Tetragonal HfTi3NbN5 from first principles

The starting structure is that of TiN (Fm-3m), with 1/5 of the Ti replaced by Nb and 1/5 of the Ti replaced by Hf in one ordered arrangement.

VASP relaxed the cell in r2SCAN, with PBE PAW potentials (N, Ti_sv, Nb_sv, Hf_pv), a 520 eV cutoff, Gaussian smearing of 0.1 eV. A copy was also relaxed with PBEsol (VASP), the machine-learned potential PET-OMat-S and LAK (VASP).

Computing times, on virtual CPUs of a shared Intel Xeon server
Method | k-points | One run
r2SCAN (VASP) | 10×10×10 | 5.5 min on 2 CPUs
PBEsol (VASP) | 10×10×10 | 5.3 min on 1 CPU
LAK (VASP) | 10×10×10 | 2.9 min on 6 CPUs
PET-OMat-S | n/a | under 1 s on 1 CPU
One run is the wall time to compute the 10-atom cell from scratch, at fixed geometry with those k-points, plus any analysis of its bands, orbitals and charges, which differs between methods.

The density of states is a broadened average over interpolated bands, and can be 20% or more from the value at the Fermi level itself.

Formation energy (eV/atom): r2SCAN gives −1.811, PBEsol gives −1.799, PET-OMat-S gives −1.606, LAK gives −1.669
Volume per atom (Å³): r2SCAN gives 10.26, PBEsol gives 10.05, PET-OMat-S gives 10.42, LAK gives 10.53
Bulk modulus (GPa): PET-OMat-S gives 270
Density of states at E_F (states/eV per atom): r2SCAN gives 0.36, PBEsol gives 0.36, LAK gives 0.37

It has no band gap in r2SCAN, and the states at the Fermi level are mainly Ti d.

At 0 K, PET-OMat-S finds no imaginary vibration in a supercell of 40 atoms.

data_HfTi3NbN5
_symmetry_space_group_name_H-M 'I4mm'
_symmetry_Int_Tables_number 107
_cell_length_a 3.071
_cell_length_b 3.071
_cell_length_c 21.764
_cell_angle_alpha 90
_cell_angle_beta 90
_cell_angle_gamma 90
loop_
_atom_site_label
_atom_site_fract_x
_atom_site_fract_y
_atom_site_fract_z
N1 0 0 0.0998
N2 0 0 0.6974
N3 0 0 0.3008
N4 0 0 0.9005
N5 0 0 0.5019
Ti1 0 0 0.0051
Ti2 0 0 0.5981
Ti3 0 0 0.795
Nb1 0 0 0.2009
Hf1 0 0 0.4006